Relaxed structures: In3GaP2As2

Films of In3GaP2As2 with (010) faces were cut to different thicknesses. Each has the bulk's composition, and bare surfaces. Indices refer to the conventional cell of the ordered crystal (Cm). The in-plane lattice was held at the bulk's, and all atoms relaxed.

In3GaP2As2 (Cm), relaxed in PBEsol (VASP):
{"group": "Cm", "cell": {"a": 13.785, "b": 4.156, "c": 7.19, "beta": 99.91}, "sites": [["As", "2a", 0.1775, 0, 0.061], ["As", "2a", 0.4424, 0, 0.8266], ["Ga", "2a", 0.497, 0.5, 0.0073], ["In", "2a", 0.0026, 0.5, 0.4939], ["In", "2a", 0.2488, 0, 0.7479], ["In", "2a", 0.2521, 0.5, 0.2511], ["P", "2a", 0.1897, 0.5, 0.5611], ["P", "2a", 0.4399, 0.5, 0.3011]]}

The (010) surface of In3GaP2As2 (Cm), 4.2 Å film, relaxed in PBEsol (VASP):
16
Lattice="7.1898 -0.0001 0 -2.3734 13.5787 0 0 0 15.0782" pbc="T T F"
As 1.294 0.926 6.18
As 6.149 4.562 6.202
P 1.401 11.078 6.197
P 3.9 7.709 6.425
In 1 3.296 7.246
In 1.076 13.38 7.154
Ga 5.813 6.712 7.305
In 3.432 10.047 7.257
In 4.619 3.257 7.822
In -0.187 10.086 7.833
Ga 4.627 13.501 7.773
In 2.263 6.59 7.924
P 5.087 0.919 8.653
P 2.587 4.288 8.882
As 0.107 7.715 8.898
As 4.962 11.351 8.876

The (010) surface of In3GaP2As2 (Cm), 6.2 Å film, relaxed in PBEsol (VASP):
24
Lattice="7.1898 -0.0001 0 -2.3734 13.5787 0 0 0 17.1564" pbc="T T F"
As 5.89 4.383 6.19
As 1.089 0.756 6.31
P 3.713 7.575 6.314
P 1.241 10.988 6.25
In 0.987 3.313 6.838
In 3.485 10.029 6.837
Ga 5.764 6.689 6.935
In 1.111 13.421 6.875
Ga 0.182 0.216 8.578
P 5.069 0.94 8.578
In 4.979 3.528 8.578
P 2.545 4.319 8.578
In 2.657 6.876 8.578
As 0.107 7.7 8.578
In 0.281 10.363 8.578
As 4.996 11.299 8.578
Ga 5.764 6.689 10.221
In 0.987 3.313 10.318
In 3.485 10.029 10.319
In 1.111 13.421 10.281
As 1.089 0.756 10.846
P 3.713 7.575 10.842
P 1.241 10.988 10.906
As 5.89 4.383 10.966

The (010) surface of In3GaP2As2 (Cm), 8.3 Å film, relaxed in PBEsol (VASP):
32
Lattice="7.1898 -0.0001 0 -2.3734 13.5787 0 0 0 19.2346" pbc="T T F"
As 5.94 4.406 6.136
P 1.222 10.987 6.192
As 1.089 0.777 6.302
P 3.721 7.565 6.341
In 3.401 9.994 6.95
In 0.954 3.297 6.996
Ga 5.74 6.651 7.049
In 1.046 13.369 6.989
Ga 0.07 0.133 8.45
In 4.911 3.467 8.393
In 0.145 10.273 8.391
In 2.583 6.83 8.505
P 5.009 0.907 8.599
As 4.907 11.246 8.647
P 2.524 4.288 8.687
As 0.05 7.65 8.68
P 1.338 11.078 10.548
As 1.237 0.86 10.555
As 6.094 4.457 10.587
P 3.823 7.696 10.635
In 3.77 0.041 10.73
In 1.332 3.484 10.844
Ga -1.117 6.922 10.785
In 3.724 10.256 10.842
In 2.233 6.58 12.246
In -0.233 10.087 12.238
Ga 4.554 13.44 12.185
In 4.588 3.204 12.285
P 4.908 0.775 12.894
As -0.098 7.567 12.933
P 2.408 4.198 13.042
As 4.753 11.195 13.099

The (010) surface of In3GaP2As2 (Cm), 10.4 Å film, relaxed in PBEsol (VASP):
40
Lattice="7.1898 -0.0001 0 -2.3734 13.5787 0 0 0 21.3128" pbc="T T F"
As 5.879 4.381 6.149
P 1.175 10.952 6.242
As 1.052 0.736 6.349
P 3.683 7.541 6.335
In 0.911 3.274 6.93
In 3.384 9.974 6.899
Ga 5.71 6.642 7.018
In 1.026 13.345 6.987
In 4.895 3.46 8.446
Ga 0.072 0.134 8.536
In 2.57 6.826 8.532
In 0.16 10.278 8.498
As 4.917 11.248 8.549
P 5.005 0.9 8.579
P 2.505 4.288 8.578
As 0.04 7.645 8.634
In 3.751 0.045 10.656
As 1.192 0.828 10.656
In 1.293 3.469 10.656
As 6.022 4.403 10.656
Ga -1.17 6.87 10.656
P 3.774 7.66 10.656
In 3.724 10.224 10.656
P 1.319 11.06 10.656
P 5.005 0.9 12.734
P 2.505 4.288 12.735
As 0.04 7.645 12.679
Ga 0.072 0.134 12.777
In 2.57 6.826 12.78
In 0.16 10.278 12.815
As 4.917 11.248 12.764
In 4.895 3.46 12.867
Ga 5.71 6.642 14.295
In 1.026 13.345 14.326
In 0.911 3.274 14.383
In 3.384 9.974 14.414
As 1.052 0.736 14.963
P 3.683 7.541 14.978
P 1.175 10.952 15.071
As 5.879 4.381 15.164
